Relaxed structures: CdHg3S4

In CdHg3S4, one Cd atom in 4 was replaced by Zn, Au or Bi. All runs used one cell of 32 atoms, in which the atoms and the lattice relaxed.

CdHg3S4 (Pmn21), relaxed in r2SCAN (VASP):
{"group": "Pmn2_1", "cell": {"a": 8.38, "b": 7.259, "c": 6.838}, "sites": [["Cd", "2a", 0, 0.8331, 0.4992], ["Hg", "2a", 0, 0.1668, 0.9996], ["Hg", "4b", 0.2497, 0.3335, 0.4995], ["S", "2a", 0, 0.1643, 0.6225], ["S", "2a", 0, 0.833, 0.1256], ["S", "4b", 0.2485, 0.6676, 0.6224]]}

CdHg3S4 (Pmn21), relaxed in PBEsol (VASP):
{"group": "Pmn2_1", "cell": {"a": 8.305, "b": 7.197, "c": 6.791}, "sites": [["Cd", "2a", 0, 0.833, 0.4991], ["Hg", "2a", 0, 0.1663, 0.9992], ["Hg", "4b", 0.2498, 0.3333, 0.4989], ["S", "2a", 0, 0.1644, 0.6231], ["S", "2a", 0, 0.8329, 0.126], ["S", "4b", 0.2488, 0.6674, 0.6228]]}

Zn substituting for Cd in CdHg3S4 (Pmn21), 1 in 4, relaxed in r2SCAN (VASP):
32
Lattice="0 7.2154 6.8088 0 -7.2133 6.8066 8.3256 0.001 6.8077" pbc="T T T"
S 0 -1.024 2.643
Zn 0 1.201 3.415
S 0 1.206 5.776
S 0 -6 5.926
S 2.098 -2.423 5.976
S 4.185 1.195 5.983
Hg 0 -1.176 6.743
Cd 4.163 -1.207 6.809
Hg 2.06 2.389 6.759
Hg 2.055 -4.819 6.898
Hg 0 6.054 6.882
S 0 -1.166 9.322
S 2.077 2.424 9.342
S 4.131 -1.223 9.359
S 4.195 5.991 9.36
S 1.938 -4.907 9.461
S 6.387 2.307 9.462
Hg 4.163 -6.011 10.213
Hg 2.032 -2.443 10.219
Hg 6.262 -2.373 10.209
Cd 0 1.221 10.196
Hg 4.162 1.203 10.214
Hg 2.064 4.842 10.21
Hg 6.293 4.771 10.22
S 2.069 -2.385 12.792
S 6.228 -2.422 12.784
S 4.14 1.196 12.791
S 6.257 4.83 12.793
Cd 4.163 -1.206 13.617
Hg 6.266 2.39 13.566
Hg 6.271 -4.818 13.705
S 6.248 2.425 16.149

Zn substituting for Cd in CdHg3S4 (Pmn21), 1 in 4, relaxed in PBEsol (VASP):
32
Lattice="0 7.1582 6.7624 0 -7.1573 6.7615 8.2534 0.0004 6.762" pbc="T T T"
S 0 -1.022 2.619
Zn 0 1.194 3.39
S 0 1.197 5.741
S 0 -5.955 5.886
S 2.077 -2.404 5.935
S 4.146 1.185 5.939
Hg 0 -1.163 6.707
Hg 2.041 2.369 6.725
Hg 2.04 -4.784 6.845
Cd 4.127 -1.198 6.765
Hg 0 6.003 6.833
S 0 -1.159 9.26
S 4.097 -1.214 9.295
S 2.062 2.404 9.281
S 4.156 5.944 9.295
S 1.927 -4.863 9.389
S 6.326 2.295 9.39
Hg 4.121 -5.967 10.146
Hg 6.207 -2.356 10.144
Cd 0 1.21 10.128
Hg 4.133 1.191 10.147
Hg 2.046 4.802 10.145
Hg 2.02 -2.421 10.152
Hg 6.234 4.736 10.153
S 2.05 -2.37 12.703
S 6.177 -2.404 12.697
S 4.107 1.186 12.701
S 6.203 4.787 12.703
Cd 4.127 -1.198 13.527
Hg 6.213 2.37 13.487
Hg 6.214 -4.783 13.607
S 6.191 2.404 16.043

Au substituting for Cd in CdHg3S4 (Pmn21), 1 in 4, spin-polarized, relaxed in r2SCAN (VASP):
32
Lattice="0 7.2236 6.83 0 -7.2208 6.827 8.3533 0.0014 6.8285" pbc="T T T"
S 0 -1.086 2.589
Au 0 1.259 3.401
S 0 1.205 5.885
S 0 -6.013 5.978
S 2.087 -2.398 5.982
S 4.175 1.196 5.987
Hg 0 -1.157 6.848
Cd 4.172 -1.208 6.825
Hg 2.049 2.374 6.839
Hg 2.092 -4.806 6.864
Hg 0 6.008 6.859
S 2.031 -4.855 9.421
S 0 -1.207 9.414
S 4.185 -1.21 9.382
S 2.072 2.407 9.41
S 6.322 2.367 9.423
S 4.168 6.013 9.384
Hg 4.157 -6.005 10.237
Hg 2.106 -2.442 10.247
Hg 6.323 -2.383 10.228
Hg 4.197 1.217 10.239
Hg 2.031 4.839 10.23
Hg 6.247 4.78 10.248
Cd 0 1.19 10.267
S 2.098 -2.41 12.82
S 6.266 -2.396 12.81
S 4.178 1.197 12.816
S 6.255 4.812 12.822
Hg 6.261 -4.804 13.693
Cd 4.181 -1.207 13.653
Hg 6.305 2.376 13.667
S 6.281 2.408 16.239

Au substituting for Cd in CdHg3S4 (Pmn21), 1 in 4, spin-polarized, relaxed in PBEsol (VASP):
32
Lattice="0 7.1572 6.7865 0 -7.1558 6.785 8.2832 0.0007 6.7857" pbc="T T T"
S 0 -1.074 2.57
Au 0 1.228 3.363
S 0 1.196 5.827
S 0 -5.956 5.946
S 2.068 -2.373 5.946
S 4.139 1.185 5.949
Hg 2.08 -4.761 6.819
Cd 4.138 -1.199 6.785
Hg 0 -1.139 6.808
Hg 2.03 2.349 6.798
Hg 0 5.958 6.807
S 4.15 -1.202 9.324
S 2.055 2.387 9.35
S 4.134 5.955 9.325
S 2.007 -4.818 9.363
S 0 -1.197 9.353
S 6.276 2.339 9.364
Hg 4.126 -5.952 10.176
Hg 2.085 -2.416 10.188
Hg 6.262 -2.362 10.173
Cd 0 1.18 10.209
Hg 4.157 1.204 10.177
Hg 6.198 4.74 10.189
Hg 2.021 4.794 10.173
S 2.078 -2.392 12.741
S 6.215 -2.372 12.732
S 4.145 1.186 12.734
S 6.205 4.764 12.742
Hg 6.204 -4.76 13.605
Cd 4.145 -1.198 13.571
Hg 6.253 2.35 13.584
S 6.228 2.387 16.135

Bi substituting for Cd in CdHg3S4 (Pmn21), 1 in 4, relaxed in r2SCAN (VASP):
32
Lattice="0 7.3401 6.858 0 -7.3385 6.8564 8.4774 0.0008 6.8572" pbc="T T T"
S 0 -1.295 2.496
Bi 0 1.232 3.42
S 0 -6.121 6.008
S 2.127 -2.392 6.047
S 4.196 1.189 6.038
S 0 1.23 6.255
Hg 2.155 -4.875 6.61
Hg 0 6.068 6.644
Hg 0 -1.269 6.95
Cd 4.245 -1.219 6.881
Hg 2.153 2.472 6.948
S 2.189 -4.852 9.339
S 6.289 2.487 9.34
S 4.253 -1.219 9.447
S 4.224 6.12 9.448
S 0 -1.229 9.534
S 2.116 2.444 9.535
Hg 4.237 -6.134 10.294
Hg 2.148 -2.432 10.286
Hg 6.342 -2.44 10.303
Cd 0 1.217 10.277
Hg 4.24 1.205 10.295
Hg 2.136 4.899 10.303
Hg 6.329 4.907 10.287
S 2.17 -2.461 12.894
S 6.35 -2.391 12.905
S 4.282 1.19 12.895
S 6.308 4.878 12.895
Hg 6.322 -4.874 13.467
Cd 4.232 -1.218 13.738
Hg 6.324 2.473 13.805
S 6.362 2.444 16.392

Bi substituting for Cd in CdHg3S4 (Pmn21), 1 in 4, relaxed in PBEsol (VASP):
32
Lattice="0 7.2802 6.7934 0 -7.2767 6.7897 8.4053 0.0017 6.7916" pbc="T T T"
S 0 -1.314 2.478
Bi 0 1.219 3.377
S 0 -6.07 5.944
S 2.109 -2.381 5.988
S 4.168 1.182 5.979
S 0 1.227 6.177
Hg 2.127 -4.84 6.592
Hg 0 6.031 6.626
Cd 4.206 -1.209 6.809
Hg 0 -1.251 6.854
Hg 2.141 2.454 6.864
S 2.191 -4.797 9.255
S 6.214 2.482 9.257
S 0 -1.211 9.42
S 4.215 -1.209 9.354
S 2.099 2.422 9.427
S 4.191 6.07 9.356
Hg 4.21 -6.088 10.198
Hg 2.119 -2.397 10.194
Hg 6.277 -2.429 10.208
Cd 0 1.212 10.171
Hg 4.196 1.19 10.2
Hg 2.129 4.85 10.209
Hg 6.287 4.882 10.195
S 2.144 -2.432 12.769
S 6.296 -2.38 12.779
S 4.237 1.184 12.771
S 6.261 4.846 12.771
Hg 6.279 -4.839 13.384
Cd 4.199 -1.207 13.6
Hg 6.265 2.456 13.655
S 6.307 2.424 16.219
